Relaxed structures: In2TeSe

In a sheet of In2TeSe, a fraction x of the Te atoms was replaced by S. Every composition used one cell of 12 atoms with 3 of these sites, and the atoms and the in-plane lattice relaxed.

A sheet of In6Te2SSe3, relaxed in PBE (VASP):
12
Lattice="0 7.1924 0 -6.2288 -3.5962 0 0 0 18.3963" pbc="T T F"
Se 0 2.397 6.417
Se -2.076 -1.199 6.471
Se -4.153 2.397 6.471
In -4.169 -0.01 7.693
In 0 0.019 7.693
In -2.06 3.587 7.693
In -4.237 -0.049 10.517
In 0 0.097 10.517
In -1.992 3.547 10.517
S 0 2.397 11.629
Te -2.076 -1.199 11.995
Te -4.153 2.397 11.995

A sheet of In6TeS2Se3, relaxed in PBE (VASP):
12
Lattice="0 7.0542 0 -6.1091 -3.5271 0 0 0 18.3073" pbc="T T F"
Se -2.036 -1.176 6.391
Se -4.073 2.351 6.391
Se 0 2.351 6.433
In -4.059 0.008 7.688
In -2.05 3.535 7.688
In 0 7.039 7.688
In -4.003 0.04 10.512
In -2.106 3.567 10.512
In 0 6.974 10.512
S -2.036 -1.176 11.624
S -4.073 2.351 11.624
Te 0 2.351 12.027
